Computed properties of Be2GaTi3 (P-3m1)

Be2GaTi3 was built from BeNi (Pm-3m) by replacing Ni by Ti, then replacing 33.3% of the Be by Ga in an ordered pattern.

r2SCAN: meta-GGA DFT (VASP), gave the structure
PBEsol: plane-wave DFT (GPAW), relaxed for itself
MACE-MPA-0: machine-learned potential, relaxed for itself
PBE: plane-wave DFT (Quantum ESPRESSO), at the r2SCAN geometry

Computing times, on virtual CPUs of a shared server
Method | k-points | One run
r2SCAN (VASP) | 11×11×8 | not given
r2SCAN (GPAW) | 11×11×8 | 3.5 min on 8 CPUs
PBEsol (GPAW) | 11×11×8 | 3.3 min on 2 CPUs
PBE (Quantum ESPRESSO) | 11×11×8 | not given
MS2 (GPAW) | 11×11×8 | 7.6 min on 4 CPUs
MACE-MPA-0 | n/a | under 1 s on 1 CPU
One run is the wall time to compute the 6-atom cell from scratch, at fixed geometry with those k-points, plus any analysis of its bands, orbitals and charges, which differs between methods.

The density of states is a broadened average over interpolated bands, and can be 20% or more from the value at the Fermi level itself.

data_Be2GaTi3
_symmetry_space_group_name_H-M 'P-3m1'
_symmetry_Int_Tables_number 164
_cell_length_a 4.257
_cell_length_b 4.257
_cell_length_c 5.23
_cell_angle_alpha 90
_cell_angle_beta 90
_cell_angle_gamma 120
loop_
_atom_site_label
_atom_site_fract_x
_atom_site_fract_y
_atom_site_fract_z
Ga1 0 0 0
Be1 0.6667 0.3333 0.3285
Ti1 0.3333 0.6667 0.1846
Ti2 0 0 0.5

At 0 K, MACE-MPA-0 finds it unstable, with imaginary vibration in a supercell of 48 atoms (down to 42i cm⁻¹).

Method | Formation energy (eV/atom) | Volume per atom (Å³) | Bulk modulus (GPa) | Density of states within 0.4 eV of E_F (states/eV per atom)
r2SCAN | −0.233 | 13.68 | n/a | 0.62
PBEsol | −0.218 | 13.39 | n/a | 0.68
MACE-MPA-0 | −0.212 | 13.63 | 136 | n/a
PBE | n/a | n/a | n/a | 0.69

It has no band gap in r2SCAN, and the states at the Fermi level are mainly Ti d.